Relaxed structures: Sr5S4Se

In Sr5S4Se, one S atom in 12 (site 2 of 2) was replaced by P or As. All runs used one cell of 30 atoms, in which the atoms and the lattice relaxed.

Sr5S4Se (C2/m), relaxed in r2SCAN+D4:
{"group": "C2/m", "cell": {"a": 14.239, "b": 4.292, "c": 10.519, "beta": 119.49}, "sites": [["S", "4i", 0.0993, 0.5, 0.9005], ["S", "4i", 0.2006, 0, 0.2981], ["Se", "2c", 0, 0, 0.5], ["Sr", "2a", 0, 0, 0], ["Sr", "4i", 0.1031, 0.5, 0.3965], ["Sr", "4i", 0.2019, 0, 0.8045]]}

P substituting for S (site 2 of 2) in Sr5S4Se (C2/m), 1 in 12, spin-polarized, relaxed in HSE06:
30
Lattice="-7.1636 -6.4857 -0.0326 -7.1636 6.4857 -0.0326 5.1718 0 -9.1262" pbc="T T T"
Sr -9.151 0 -9.186
Sr -1.976 -2.207 -9.145
Sr -1.976 2.207 -9.145
S -3.931 -4.354 -8.26
S -3.931 4.354 -8.26
P -3.929 0 -8.246
Sr -5.916 -2.208 -7.402
Sr 1.262 0 -7.365
Sr -5.916 2.208 -7.402
S -7.817 0 -6.459
S -0.648 -2.173 -6.409
S -0.648 2.173 -6.409
Sr -2.568 -4.329 -5.534
Sr -2.501 0 -5.496
Sr -2.568 4.329 -5.534
Se -4.567 -2.147 -4.612
Se 2.569 0 -4.573
Se -4.567 2.147 -4.612
Sr -6.588 -4.306 -3.657
Sr -6.592 0 -3.657
Sr -6.588 4.306 -3.657
S -8.503 -2.151 -2.755
S -8.503 2.151 -2.755
S -1.314 0 -2.726
Sr -10.477 0 -1.863
Sr -3.257 -2.158 -1.805
Sr -3.257 2.158 -1.805
S -5.238 -4.313 -0.949
S -5.238 0 -0.932
S -5.238 4.313 -0.949

P substituting for S (site 2 of 2) in Sr5S4Se (C2/m), 1 in 12, spin-polarized, relaxed in PBEsol:
30
Lattice="-7.0625 -6.3954 -0.0038 -7.0625 6.3954 -0.0038 5.1353 0 -9.085" pbc="T T T"
Sr -8.98 0 -9.082
S -3.84 -4.278 -8.185
P -3.839 0 -8.173
S -3.84 4.278 -8.185
Sr -5.799 -2.159 -7.301
Sr 1.27 0 -7.324
Sr -5.799 2.159 -7.301
S -0.623 -2.132 -6.378
S -7.689 0 -6.378
S -0.623 2.132 -6.378
Sr -2.511 -4.261 -5.494
Sr -2.511 4.261 -5.494
Sr -2.487 0 -5.439
Se 2.557 0 -4.557
Se -4.494 -2.134 -4.538
Se -4.494 2.134 -4.538
Sr -6.484 -4.262 -3.606
Sr -6.486 0 -3.607
Sr -6.484 4.262 -3.606
S -8.367 -2.137 -2.726
S -1.294 0 -2.695
S -8.367 2.137 -2.726
Sr -3.202 -2.136 -1.771
Sr -10.28 0 -1.819
Sr -3.202 2.136 -1.771
S -5.149 -4.263 -0.91
S -5.147 0 -0.916
S -5.149 4.263 -0.91
Sr -7.049 -2.157 -0.02
Sr -7.049 2.157 -0.02

P substituting for S (site 2 of 2) in Sr5S4Se (C2/m), 1 in 12, spin-polarized, relaxed in r2SCAN:
30
Lattice="-7.1724 -6.4935 -0.032 -7.1724 6.4935 -0.032 5.179 0 -9.1358" pbc="T T T"
Sr -1.977 -2.207 -9.155
Sr -9.162 0 -9.194
Sr -1.977 2.207 -9.155
S -3.935 -4.359 -8.267
P -3.934 0 -8.253
S -3.935 4.359 -8.267
Sr -5.921 -2.207 -7.408
Sr 1.264 0 -7.37
Sr -5.921 2.207 -7.408
S -7.828 0 -6.464
S -0.648 -2.176 -6.414
S -0.648 2.176 -6.414
Sr -2.573 -4.333 -5.54
Sr -2.508 0 -5.502
Sr -2.573 4.333 -5.54
Se -4.573 -2.151 -4.616
Se 2.574 0 -4.576
Se -4.573 2.151 -4.616
Sr -6.594 -4.313 -3.662
Sr -6.598 0 -3.662
Sr -6.594 4.313 -3.662
S -8.513 -2.155 -2.759
S -8.513 2.155 -2.759
S -1.317 0 -2.729
Sr -10.485 0 -1.863
Sr -3.261 -2.161 -1.806
Sr -3.261 2.161 -1.806
S -5.244 -4.318 -0.951
S -5.244 4.318 -0.951
S -5.242 0 -0.935

P substituting for S (site 2 of 2) in Sr5S4Se (C2/m), 1 in 12, spin-polarized, relaxed in r2SCAN+D4:
30
Lattice="-7.15 -6.4738 -0.0325 -7.15 6.4738 -0.0325 5.162 0 -9.108" pbc="T T T"
Sr -9.132 0 -9.169
Sr -1.973 -2.2 -9.127
Sr -1.973 2.2 -9.127
S -3.923 -4.346 -8.242
P -3.922 0 -8.229
S -3.923 4.346 -8.242
Sr -5.904 -2.202 -7.387
Sr -5.904 2.202 -7.387
Sr 1.259 0 -7.348
S -0.646 -2.169 -6.396
S -7.801 0 -6.446
S -0.646 2.169 -6.396
Sr -2.564 -4.321 -5.523
Sr -2.501 0 -5.487
Sr -2.564 4.321 -5.523
Se -4.559 -2.143 -4.602
Se 2.565 0 -4.563
Se -4.559 2.143 -4.602
Sr -6.575 -4.299 -3.651
Sr -6.579 0 -3.651
Sr -6.575 4.299 -3.651
S -8.488 -2.148 -2.75
S -1.313 0 -2.72
S -8.488 2.148 -2.75
Sr -10.454 0 -1.857
Sr -3.251 -2.154 -1.801
Sr -3.251 2.154 -1.801
S -5.228 -4.305 -0.949
S -5.229 0 -0.932
S -5.228 4.305 -0.949

As substituting for S (site 2 of 2) in Sr5S4Se (C2/m), 1 in 12, spin-polarized, relaxed in HSE06:
30
Lattice="-7.1764 -6.4979 -0.0345 -7.1764 6.4979 -0.0345 5.1787 0 -9.1374" pbc="T T T"
Sr -1.966 -2.232 -9.169
Sr -9.167 0 -9.196
Sr -1.966 2.232 -9.169
S -3.94 -4.367 -8.273
As -3.938 0 -8.253
S -3.94 4.367 -8.273
Sr -5.946 -2.233 -7.404
Sr 1.258 0 -7.381
Sr -5.946 2.233 -7.404
S -7.837 0 -6.467
S -0.653 -2.175 -6.413
S -0.653 2.175 -6.413
Sr -2.579 -4.335 -5.545
Sr -2.494 0 -5.472
Sr -2.579 4.335 -5.545
Se -4.576 -2.152 -4.615
Se 2.565 0 -4.59
Se -4.576 2.152 -4.615
Sr -6.599 -4.313 -3.664
Sr -6.605 0 -3.664
Sr -6.599 4.313 -3.664
S -8.519 -2.158 -2.767
S -8.519 2.158 -2.767
S -1.31 0 -2.719
Sr -10.507 0 -1.897
Sr -3.259 -2.164 -1.806
Sr -3.259 2.164 -1.806
S -5.245 -4.324 -0.956
S -5.245 4.324 -0.956
S -5.245 0 -0.939

As substituting for S (site 2 of 2) in Sr5S4Se (C2/m), 1 in 12, spin-polarized, relaxed in PBEsol:
30
Lattice="-7.0739 -6.4033 -0.0005 -7.0739 6.4033 -0.0005 5.1479 0 -9.1046" pbc="T T T"
Sr -8.987 0 -9.088
S -3.843 -4.283 -8.199
As -3.841 0 -8.183
S -3.843 4.283 -8.199
Sr -5.825 -2.182 -7.297
Sr 1.271 0 -7.346
Sr -5.825 2.182 -7.297
S -0.629 -2.128 -6.388
S -7.706 0 -6.381
S -0.629 2.128 -6.388
Sr -2.518 -4.263 -5.506
Sr -2.518 4.263 -5.506
Sr -2.482 0 -5.411
Se 2.556 0 -4.58
Se -4.501 -2.139 -4.537
Se -4.501 2.139 -4.537
Sr -6.491 -4.267 -3.61
Sr -6.495 0 -3.611
Sr -6.491 4.267 -3.61
S -8.378 -2.143 -2.736
S -1.287 0 -2.688
S -8.378 2.143 -2.736
Sr -10.302 0 -1.851
Sr -3.202 -2.141 -1.77
Sr -3.202 2.141 -1.77
S -5.149 -4.275 -0.911
S -5.147 0 -0.921
S -5.149 4.275 -0.911
Sr -7.041 -2.179 -0.033
Sr -7.041 2.179 -0.033

As substituting for S (site 2 of 2) in Sr5S4Se (C2/m), 1 in 12, spin-polarized, relaxed in r2SCAN:
30
Lattice="-7.1838 -6.5054 -0.0343 -7.1838 6.5054 -0.0343 5.1843 0 -9.1463" pbc="T T T"
Sr -1.969 -2.23 -9.177
Sr -9.176 0 -9.205
Sr -1.969 2.23 -9.177
S -3.944 -4.372 -8.28
As -3.942 0 -8.261
S -3.944 4.372 -8.28
Sr -5.949 -2.232 -7.409
Sr 1.26 0 -7.385
Sr -5.949 2.232 -7.409
S -7.845 0 -6.472
S -0.653 -2.177 -6.419
S -0.653 2.177 -6.419
Sr -2.582 -4.34 -5.55
Sr -2.582 4.34 -5.55
Sr -2.503 0 -5.479
Se -4.582 -2.155 -4.619
Se 2.57 0 -4.593
Se -4.582 2.155 -4.619
Sr -6.605 -4.32 -3.669
Sr -6.61 0 -3.668
Sr -6.605 4.32 -3.669
S -8.527 -2.161 -2.77
S -8.527 2.161 -2.77
S -1.313 0 -2.723
Sr -10.513 0 -1.896
Sr -3.263 -2.167 -1.808
Sr -3.263 2.167 -1.808
S -5.25 -4.329 -0.957
S -5.25 4.329 -0.957
S -5.249 0 -0.941

As substituting for S (site 2 of 2) in Sr5S4Se (C2/m), 1 in 12, spin-polarized, relaxed in r2SCAN+D4:
30
Lattice="-7.162 -6.485 -0.0342 -7.162 6.485 -0.0342 5.1686 0 -9.1186" pbc="T T T"
Sr -9.147 0 -9.177
Sr -1.963 -2.223 -9.15
Sr -1.963 2.223 -9.15
S -3.931 -4.358 -8.254
S -3.931 4.358 -8.254
As -3.93 0 -8.236
Sr -5.931 -2.225 -7.388
Sr 1.256 0 -7.363
Sr -5.931 2.225 -7.388
S -7.82 0 -6.453
S -0.651 -2.17 -6.4
S -0.651 2.17 -6.4
Sr -2.574 -4.326 -5.533
Sr -2.495 0 -5.464
Sr -2.574 4.326 -5.533
Se -4.568 -2.148 -4.605
Se 2.562 0 -4.579
Se -4.568 2.148 -4.605
Sr -6.585 -4.306 -3.658
Sr -6.591 0 -3.657
Sr -6.585 4.306 -3.658
S -8.502 -2.154 -2.761
S -8.502 2.154 -2.761
S -1.309 0 -2.714
Sr -10.481 0 -1.889
Sr -3.254 -2.16 -1.802
Sr -3.254 2.16 -1.802
S -5.234 -4.316 -0.955
S -5.234 4.316 -0.955
S -5.234 0 -0.938
